Relaxed structures: Co3Ga2Ge

In Co3Ga2Ge, every Ga atom was replaced by Al or In. Each began in the structure of Co3Ga2Ge, and the atoms and the lattice relaxed within its symmetry.

Co3Ga2Ge (Cmmm), spin-polarized, relaxed in r2SCAN (our DFT code):
{"group": "Cmmm", "cell": {"a": 4.045, "b": 12.15, "c": 2.858}, "sites": [["Co", "2a", 0, 0, 0], ["Co", "4i", 0, 0.3396, 0], ["Ga", "4j", 0, 0.1707, 0.5], ["Ge", "2c", 0, 0.5, 0.5]]}

Co3Ga2Ge (Cmmm), spin-polarized, relaxed in vdW-DF2 (VASP):
{"group": "Cmmm", "cell": {"a": 4.206, "b": 12.661, "c": 2.976}, "sites": [["Co", "2a", 0, 0, 0], ["Co", "4i", 0, 0.3389, 0], ["Ga", "4j", 0, 0.1706, 0.5], ["Ge", "2c", 0, 0.5, 0.5]]}

Co3Ga2Ge (Cmmm), spin-polarized, relaxed in r2SCAN+rVV10 (our DFT code):
{"group": "Cmmm", "cell": {"a": 4.032, "b": 12.108, "c": 2.849}, "sites": [["Co", "2a", 0, 0, 0], ["Co", "4i", 0, 0.3394, 0], ["Ga", "4j", 0, 0.1706, 0.5], ["Ge", "2c", 0, 0.5, 0.5]]}

Co3Ga2Ge (Cmmm), spin-polarized, relaxed in LDA (CP2K):
{"group": "Cmmm", "cell": {"a": 3.996, "b": 12.003, "c": 2.826}, "sites": [["Co", "2a", 0, 0, 0], ["Co", "4i", 0, 0.34, 0], ["Ga", "4j", 0, 0.1703, 0.5], ["Ge", "2c", 0, 0.5, 0.5]]}

Co3Al2Ge (Cmmm), spin-polarized, relaxed in PBEsol (our DFT code):
{"group": "Cmmm", "cell": {"a": 3.998, "b": 11.988, "c": 2.853}, "sites": [["Al", "4j", 0, 0.1703, 0.5], ["Co", "2a", 0, 0, 0], ["Co", "4i", 0, 0.3382, 0], ["Ge", "2c", 0, 0.5, 0.5]]}

Co3Al2Ge (Cmmm), spin-polarized, relaxed in vdW-DF2 (VASP):
{"group": "Cmmm", "cell": {"a": 4.116, "b": 12.364, "c": 2.941}, "sites": [["Al", "4j", 0, 0.1712, 0.5], ["Co", "2a", 0, 0, 0], ["Co", "4i", 0, 0.3364, 0], ["Ge", "2c", 0, 0.5, 0.5]]}

Co3Al2Ge (Cmmm), spin-polarized, relaxed in r2SCAN+rVV10 (our DFT code):
{"group": "Cmmm", "cell": {"a": 4.001, "b": 12.0, "c": 2.851}, "sites": [["Al", "4j", 0, 0.1703, 0.5], ["Co", "2a", 0, 0, 0], ["Co", "4i", 0, 0.3378, 0], ["Ge", "2c", 0, 0.5, 0.5]]}

Co3Al2Ge (Cmmm), spin-polarized, relaxed in HSE06 (our DFT code):
{"group": "Cmmm", "cell": {"a": 4.018, "b": 12.061, "c": 2.858}, "sites": [["Al", "4j", 0, 0.1706, 0.5], ["Co", "2a", 0, 0, 0], ["Co", "4i", 0, 0.3374, 0], ["Ge", "2c", 0, 0.5, 0.5]]}

Co3In2Ge (Cmmm), relaxed in PBEsol (our DFT code):
{"group": "Cmmm", "cell": {"a": 4.278, "b": 13.302, "c": 2.889}, "sites": [["Co", "2a", 0, 0, 0], ["Co", "4i", 0, 0.3617, 0], ["Ge", "2c", 0, 0.5, 0.5], ["In", "4j", 0, 0.1729, 0.5]]}

Co3In2Ge (Cmmm), relaxed in vdW-DF2 (VASP):
{"group": "Cmmm", "cell": {"a": 4.366, "b": 14.541, "c": 3.022}, "sites": [["Co", "2a", 0, 0, 0], ["Co", "4i", 0, 0.3697, 0], ["Ge", "2c", 0, 0.5, 0.5], ["In", "4j", 0, 0.1716, 0.5]]}

Co3In2Ge (Cmmm), relaxed in r2SCAN+rVV10 (our DFT code):
{"group": "Cmmm", "cell": {"a": 4.285, "b": 13.293, "c": 2.888}, "sites": [["Co", "2a", 0, 0, 0], ["Co", "4i", 0, 0.3619, 0], ["Ge", "2c", 0, 0.5, 0.5], ["In", "4j", 0, 0.1729, 0.5]]}

Co3In2Ge (Cmmm), relaxed in HSE06 (our DFT code):
{"group": "Cmmm", "cell": {"a": 4.297, "b": 13.353, "c": 2.876}, "sites": [["Co", "2a", 0, 0, 0], ["Co", "4i", 0, 0.3646, 0], ["Ge", "2c", 0, 0.5, 0.5], ["In", "4j", 0, 0.173, 0.5]]}

Co3In2Ge (Cmmm), relaxed in LDA (CP2K):
{"group": "Cmmm", "cell": {"a": 4.24, "b": 13.198, "c": 2.871}, "sites": [["Co", "2a", 0, 0, 0], ["Co", "4i", 0, 0.3623, 0], ["Ge", "2c", 0, 0.5, 0.5], ["In", "4j", 0, 0.1729, 0.5]]}

Co3Al2Ge (Cmmm), held on the lattice of Co3Ga2Ge, spin-polarized, relaxed in r2SCAN (our DFT code):
{"group": "Cmmm", "cell": {"a": 4.045, "b": 12.148, "c": 2.859}, "sites": [["Al", "4j", 0, 0.1706, 0.5], ["Co", "2a", 0, 0, 0], ["Co", "4i", 0, 0.3382, 0], ["Ge", "2c", 0, 0.5, 0.5]]}

Co3Al2Ge (Cmmm), held on the lattice of Co3Ga2Ge, spin-polarized, relaxed in PBEsol (our DFT code):
{"group": "Cmmm", "cell": {"a": 4.031, "b": 12.112, "c": 2.848}, "sites": [["Al", "4j", 0, 0.1705, 0.5], ["Co", "2a", 0, 0, 0], ["Co", "4i", 0, 0.3386, 0], ["Ge", "2c", 0, 0.5, 0.5]]}

Co3Al2Ge (Cmmm), held on the lattice of Co3Ga2Ge, spin-polarized, relaxed in vdW-DF2 (VASP):
{"group": "Cmmm", "cell": {"a": 4.207, "b": 12.661, "c": 2.976}, "sites": [["Al", "4j", 0, 0.172, 0.5], ["Co", "2a", 0, 0, 0], ["Co", "4i", 0, 0.3367, 0], ["Ge", "2c", 0, 0.5, 0.5]]}

Co3Al2Ge (Cmmm), held on the lattice of Co3Ga2Ge, spin-polarized, relaxed in r2SCAN+rVV10 (our DFT code):
{"group": "Cmmm", "cell": {"a": 4.032, "b": 12.107, "c": 2.85}, "sites": [["Al", "4j", 0, 0.1705, 0.5], ["Co", "2a", 0, 0, 0], ["Co", "4i", 0, 0.3381, 0], ["Ge", "2c", 0, 0.5, 0.5]]}

Co3Al2Ge (Cmmm), held on the lattice of Co3Ga2Ge, spin-polarized, relaxed in HSE06 (our DFT code):
{"group": "Cmmm", "cell": {"a": 4.062, "b": 12.18, "c": 2.868}, "sites": [["Al", "4j", 0, 0.171, 0.5], ["Co", "2a", 0, 0, 0], ["Co", "4i", 0, 0.3379, 0], ["Ge", "2c", 0, 0.5, 0.5]]}
